Relaxed structures: NaLaRu2O6

In NaLaRu2O6, every Na atom was replaced by Li or K. Each began in the structure of NaLaRu2O6, and the atoms and the lattice relaxed within its symmetry.

NaLaRu2O6 (P4/mmm), spin-polarized, unstable to distortion according to a learned potential, relaxed in r2SCAN (VASP):
{"group": "P4/mmm", "cell": {"a": 3.914, "c": 7.86}, "sites": [["La", "1d", 0.5, 0.5, 0.5], ["Na", "1c", 0.5, 0.5, 0], ["O", "1a", 0, 0, 0], ["O", "1b", 0, 0, 0.5], ["O", "4i", 0, 0.5, 0.2709], ["Ru", "2g", 0, 0, 0.242]]}

LiLaRu2O6 (P4/mmm), unstable to distortion according to a learned potential, relaxed in r2SCAN (VASP):
{"group": "P4/mmm", "cell": {"a": 3.956, "c": 7.589}, "sites": [["La", "1d", 0.5, 0.5, 0.5], ["Li", "1c", 0.5, 0.5, 0], ["O", "1a", 0, 0, 0], ["O", "1b", 0, 0, 0.5], ["O", "4i", 0, 0.5, 0.2728], ["Ru", "2g", 0, 0, 0.2413]]}

KLaRu2O6 (P4/mmm), spin-polarized, unstable to distortion according to a learned potential, relaxed in r2SCAN (VASP):
{"group": "P4/mmm", "cell": {"a": 3.94, "c": 7.892}, "sites": [["K", "1c", 0.5, 0.5, 0], ["La", "1d", 0.5, 0.5, 0.5], ["O", "1a", 0, 0, 0], ["O", "1b", 0, 0, 0.5], ["O", "4i", 0, 0.5, 0.2745], ["Ru", "2g", 0, 0, 0.2435]]}
